Relaxed structures: K3AuGe4

Films of K3AuGe4 with (100) faces were cut to different thicknesses. Each has the bulk's composition, and bare surfaces. The in-plane lattice was held at the bulk's, and all atoms relaxed.

K3AuGe4 (Pmmn), relaxed in PBEsol (GPAW):
{"group": "Pmmn", "origin": 2, "cell": {"a": 6.571, "b": 11.901, "c": 6.076}, "sites": [["Au", "2b", 0.25, 0.75, 0.6893], ["Ge", "4e", 0.25, 0.634, 0.3261], ["Ge", "4f", 0.0398, 0.75, 0.055], ["K", "2a", 0.25, 0.25, 0.4283], ["K", "4e", 0.25, 0.0126, 0.8321]]}

The (100) surface of K3AuGe4 (Pmmn), 6.6 Å film, relaxed in PBEsol (GPAW):
16
Lattice="11.9035 0 0 0 6.0747 0 0 0 19.046" pbc="T T F"
Ge 5.952 0.478 6.894
K 2.985 5.21 7.793
K 8.919 5.21 7.793
K 0 2.541 7.872
Au 5.952 4.316 8.212
Ge 4.572 2.096 8.263
Ge 7.331 2.096 8.263
Ge 0 5.601 9.367
Ge 5.952 0.474 9.679
Au 0 1.759 10.834
Ge 1.379 3.979 10.783
Ge 10.524 3.979 10.783
K 5.952 3.534 11.174
K 2.967 0.864 11.253
K 8.936 0.864 11.253
Ge 0 5.596 12.152

The (100) surface of K3AuGe4 (Pmmn), 9.9 Å film, relaxed in PBEsol (GPAW):
24
Lattice="11.9035 0 0 0 6.0747 0 0 0 22.3315" pbc="T T F"
Ge 5.952 0.409 6.499
K 3.023 5.196 7.713
K 8.881 5.196 7.713
Ge 4.589 2.02 7.917
Ge 7.314 2.02 7.917
Au 5.952 4.235 7.911
K 0 2.531 8.161
Ge 5.952 0.372 9.318
Ge 0 5.571 9.793
K 3.227 0.959 11.166
K 8.677 0.959 11.166
Au 0 1.725 11.166
K 5.952 3.487 11.166
Ge 1.409 3.95 11.166
Ge 10.495 3.95 11.166
Ge 0 5.571 12.538
Ge 5.952 0.372 13.014
K 0 2.531 14.17
Ge 4.589 2.02 14.414
Ge 7.314 2.02 14.414
Au 5.952 4.235 14.42
K 3.023 5.196 14.619
K 8.881 5.196 14.619
Ge 5.952 0.409 15.833

The (100) surface of K3AuGe4 (Pmmn), 13.1 Å film, relaxed in PBEsol (GPAW):
32
Lattice="11.9035 0 0 0 6.0747 0 0 0 25.6171" pbc="T T F"
Ge 5.952 0.527 6.698
K 3.002 5.306 7.818
K 8.902 5.306 7.818
Ge 4.585 2.148 8.092
Ge 7.319 2.148 8.092
K 0 2.665 8.073
Au 5.952 4.362 8.088
Ge 5.952 0.507 9.501
Ge 0 5.737 9.625
Ge 1.388 4.131 11.039
Ge 10.516 4.131 11.039
Au 0 1.908 11.076
K 3.143 1.087 11.23
K 8.761 1.087 11.23
K 5.952 3.54 11.216
Ge 0 5.771 12.402
Ge 5.952 0.304 13.215
K 0 2.535 14.402
K 2.809 4.987 14.387
K 9.095 4.987 14.387
Au 5.952 4.167 14.541
Ge 4.564 1.944 14.579
Ge 7.339 1.944 14.579
Ge 5.952 0.337 15.992
Ge 0 5.568 16.116
Au 0 1.712 17.529
K 5.952 3.41 17.544
Ge 1.367 3.927 17.525
Ge 10.536 3.927 17.525
K 2.95 0.769 17.799
K 8.954 0.769 17.799
Ge 0 5.548 18.919

The (100) surface of K3AuGe4 (Pmmn), 16.4 Å film, relaxed in PBEsol (GPAW):
40
Lattice="11.9035 0 0 0 6.0747 0 0 0 28.9026" pbc="T T F"
Ge 5.952 0.435 6.551
K 3.012 5.218 7.756
K 8.892 5.218 7.756
Au 5.952 4.264 7.94
Ge 4.589 2.047 7.963
Ge 7.314 2.047 7.963
K 0 2.573 8.171
Ge 5.952 0.398 9.367
Ge 0 5.644 9.741
K 5.952 3.474 11.127
Ge 1.399 4.027 11.126
Ge 10.505 4.027 11.126
K 3.185 0.999 11.167
K 8.719 0.999 11.167
Au 0 1.815 11.19
Ge 0 5.662 12.486
Ge 5.952 0.272 13.057
Ge 4.582 1.904 14.451
Ge 7.321 1.904 14.451
K 0 2.54 14.451
Au 5.952 4.124 14.451
K 2.863 5.008 14.451
K 9.04 5.008 14.451
Ge 5.952 0.272 15.846
Ge 0 5.662 16.417
K 3.185 0.999 17.735
K 8.719 0.999 17.735
Au 0 1.815 17.713
K 5.952 3.474 17.776
Ge 1.399 4.027 17.776
Ge 10.505 4.027 17.776
Ge 0 5.644 19.162
Ge 5.952 0.398 19.536
K 0 2.573 20.732
Ge 4.589 2.047 20.94
Ge 7.314 2.047 20.94
Au 5.952 4.264 20.963
K 3.012 5.218 21.147
K 8.892 5.218 21.147
Ge 5.952 0.435 22.352
